Relaxed structures: Sr3Ru2O7

Biaxial strain was applied to Sr3Ru2O7 in the (001) plane. Positive strain is tensile. The atoms and the rest of the lattice relaxed, so that the only stress is the imposed one.

Sr3Ru2O7 (I4/mmm), -0.8% biaxial strain in the (001) plane, spin-polarized, relaxed in r2SCAN (VASP):
{"group": "I4/mmm", "cell": {"a": 3.913, "c": 20.442}, "sites": [["O", "2a", 0, 0, 0], ["O", "4e", 0, 0, 0.1955], ["O", "8g", 0, 0.5, 0.0964], ["Ru", "4e", 0, 0, 0.0974], ["Sr", "2b", 0, 0, 0.5], ["Sr", "4e", 0, 0, 0.3157]]}

Sr3Ru2O7 (I4/mmm), -0.8% biaxial strain in the (001) plane, spin-polarized, relaxed in PBEsol (VASP) (doubtful):
{"group": "I4/mmm", "cell": {"a": 3.871, "c": 20.585}, "sites": [["O", "2a", 0, 0, 0], ["O", "4e", 0, 0, 0.1967], ["O", "8g", 0, 0.5, 0.0976], ["Ru", "4e", 0, 0, 0.0986], ["Sr", "2b", 0, 0, 0.5], ["Sr", "4e", 0, 0, 0.3142]]}

Sr3Ru2O7 (I4/mmm), -1.6% biaxial strain in the (001) plane, spin-polarized, relaxed in r2SCAN (VASP):
{"group": "I4/mmm", "cell": {"a": 3.881, "c": 20.557}, "sites": [["O", "2a", 0, 0, 0], ["O", "4e", 0, 0, 0.1955], ["O", "8g", 0, 0.5, 0.0965], ["Ru", "4e", 0, 0, 0.0975], ["Sr", "2b", 0, 0, 0.5], ["Sr", "4e", 0, 0, 0.3153]]}

Sr3Ru2O7 (I4/mmm), -1.6% biaxial strain in the (001) plane, spin-polarized, relaxed in PBEsol (VASP) (doubtful):
{"group": "I4/mmm", "cell": {"a": 3.84, "c": 20.721}, "sites": [["O", "2a", 0, 0, 0], ["O", "4e", 0, 0, 0.1967], ["O", "8g", 0, 0.5, 0.0977], ["Ru", "4e", 0, 0, 0.0987], ["Sr", "2b", 0, 0, 0.5], ["Sr", "4e", 0, 0, 0.3137]]}

Sr3Ru2O7 (I4/mmm), -2.4% biaxial strain in the (001) plane, spin-polarized, relaxed in r2SCAN (VASP):
{"group": "I4/mmm", "cell": {"a": 3.85, "c": 20.692}, "sites": [["O", "2a", 0, 0, 0], ["O", "4e", 0, 0, 0.1955], ["O", "8g", 0, 0.5, 0.0967], ["Ru", "4e", 0, 0, 0.0977], ["Sr", "2b", 0, 0, 0.5], ["Sr", "4e", 0, 0, 0.3149]]}

Sr3Ru2O7 (I4/mmm), -2.4% biaxial strain in the (001) plane, spin-polarized, relaxed in PBEsol (VASP) (doubtful):
{"group": "I4/mmm", "cell": {"a": 3.808, "c": 20.846}, "sites": [["O", "2a", 0, 0, 0], ["O", "4e", 0, 0, 0.1967], ["O", "8g", 0, 0.5, 0.0978], ["Ru", "4e", 0, 0, 0.0989], ["Sr", "2b", 0, 0, 0.5], ["Sr", "4e", 0, 0, 0.3133]]}

Sr3Ru2O7 (I4/mmm), -2.4% biaxial strain in the (001) plane, other dimensions held, spin-polarized, relaxed in r2SCAN (VASP):
{"group": "I4/mmm", "cell": {"a": 3.85, "c": 20.34}, "sites": [["O", "2a", 0, 0, 0], ["O", "4e", 0, 0, 0.1963], ["O", "8g", 0, 0.5, 0.0965], ["Ru", "4e", 0, 0, 0.0979], ["Sr", "2b", 0, 0, 0.5], ["Sr", "4e", 0, 0, 0.315]]}

Sr3Ru2O7 (I4/mmm), -2.4% biaxial strain in the (001) plane, other dimensions held, spin-polarized, relaxed in PBEsol (VASP) (doubtful):
{"group": "I4/mmm", "cell": {"a": 3.808, "c": 20.302}, "sites": [["O", "2a", 0, 0, 0], ["O", "4e", 0, 0, 0.1977], ["O", "8g", 0, 0.5, 0.0976], ["Ru", "4e", 0, 0, 0.099], ["Sr", "2b", 0, 0, 0.5], ["Sr", "4e", 0, 0, 0.3138]]}
